Relaxed structures: Ba2TiNbO6

One point defect at a time was put into Ba2TiNbO6: O vacancy (next to 2 Nb); Ba interstitial; H interstitial. The perfect cell has 30 atoms. Its lattice was held, and the atoms relaxed.

A neutral Ba interstitial in Ba2TiNbO6 (P4/mmm), 30-atom cell, relaxed in PBEsol (VASP):
{"group": "Cmmm", "cell": {"a": 5.711, "b": 17.132, "c": 8.066}, "sites": [["Ba", "2c", 0, 0.5, 0.5], ["Ba", "4l", 0, 0.5, 0.1726], ["Ba", "8n", 0, 0.1669, 0.2416], ["Nb", "2d", 0, 0, 0.5], ["Nb", "4j", 0, 0.3292, 0.5], ["O", "4e", 0.25, 0.25, 0], ["O", "4f", 0.25, 0.25, 0.5], ["O", "4k", 0, 0, 0.2466], ["O", "8n", 0, 0.3324, 0.2477], ["O", "8p", 0.2427, 0.0866, 0], ["O", "8q", 0.2146, 0.0997, 0.5], ["Ti", "2a", 0, 0, 0], ["Ti", "4i", 0, 0.3274, 0]]}

A neutral H interstitial in Ba2TiNbO6 (P4/mmm), 30-atom cell, relaxed in PBEsol (VASP):
31
Lattice="-4.0381 -4.0381 0 0 0 -8.0665 8.0761 -4.0381 0" pbc="T T T"
O 6.002 -4.02 -8.055
O 3.979 -6.042 -8.036
Ti -0.066 -4.158 -8.026
O 1.948 -4.054 -8.028
O -2.09 -4.035 -8.042
Ti 3.976 -4.034 -8.039
O -0.066 -2.025 -8.025
O 3.967 -2.031 -8.033
H -0.059 -1.68 -7.096
Ba 1.952 -6.073 -6.073
O -0.074 -0.11 -6.073
Ba 5.873 -6.093 -6.025
O -0.062 -4.033 -6.03
O 3.981 -4.048 -6.025
Ba 2.075 -2.065 -6.016
O 3.966 -6.089 -4.026
O -2.086 -4.057 -4.006
Nb 3.976 -4.057 -3.988
O 5.991 -4.066 -4.003
Nb 8.007 -4.075 -4.014
Nb -0.065 -4.042 -3.992
O 1.957 -4.047 -3.997
O -0.066 -2.036 -3.987
O 3.979 -2.026 -3.99
O 3.971 -4.053 -1.974
O -0.066 -4.034 -1.958
O 8.014 -4.022 -1.987
Ba 1.941 -6.051 -1.944
Ba 5.997 -6.05 -1.927
Ba 1.961 -2.033 -1.911
Ti 3.969 -7.919 -0.035
